AuInTe2 (P1)

The starting structure is a calculated one from the Alexandria database (agm003082745).

How was it computed?
Structure relaxed by r2SCAN in our DFT code. Relaxed separately: the hybrid HSE06 (our DFT code) and PBEsol (our DFT code).

Computing times, on virtual CPUs of a shared AMD EPYC server
Method | k-points | One run
r2SCAN (our DFT code) | 6×4×4 | 2.3 min on 1 CPU
PBEsol (our DFT code) | 6×4×4 | 78 s on 1 CPU
r2SCAN+SOC (our DFT code) | 6×4×4 | 1.8 min on 4 CPUs
DSH (VASP) | 3×2×2 | not given
HSE06 (our DFT code) | 4×2×2 | 1.8 min on 1 CPU
One run is the wall time to compute the 8-atom cell from scratch, at fixed geometry with those k-points, plus any analysis of its bands, orbitals and charges, which differs between methods. One run of DSH (VASP) leaves out the run for its permittivity. Semilocal runs correct the energies, forces and stresses of HSE06 (our DFT code) for a coarse k-mesh, and a single run's time leaves them out.

Spin-orbit coupling is left out of the properties listed below, though the crystal holds Te. The HSE06 k-mesh is coarse, which can put its gap about 0.05 eV off.

Where are the atoms?
The crystal is triclinic (P1). Its primitive cell in JSON:
{"lattice_angstrom": [[-4.6979, -0.047, -0.0536], [-0.0834, 7.4295, 0.1867], [-0.0031, 1.5752, -7.4286]], "species": ["In", "In", "Te", "Te", "Te", "Te", "Au", "Au"], "fractional": [[0.6494, 0.6377, 0.3558], [0.9935, 0.1886, 0.484], [0.15, 0.4913, 0.1997], [0.3269, 0.9508, 0.733], [0.6344, 0.022, 0.2519], [0.6681, 0.4059, 0.6944], [0.9979, 0.9979, 0.9973], [0.0437, 0.6569, 0.7138]]}

What does the calculation predict?
Property | r2SCAN | HSE06 | PBEsol
Band gap (eV) | 1.16 | 1.60 | 0.49
Formation energy (eV/atom) | −0.275 | −0.290 | −0.134
Volume per atom (Å³) | 32.59 | 33.30 | 29.72
Bulk modulus (GPa) | n/a | 15 | 28

In r2SCAN the conduction edge is mainly Te p and In s. MS0 in the program VASP has no result, as its relaxation didn't settle in 14 steps.

What is known of its stability?
At 0 K, r2SCAN finds a vibration that is very soft or unstable, though HSE06 finds no imaginary vibration at the zone centre.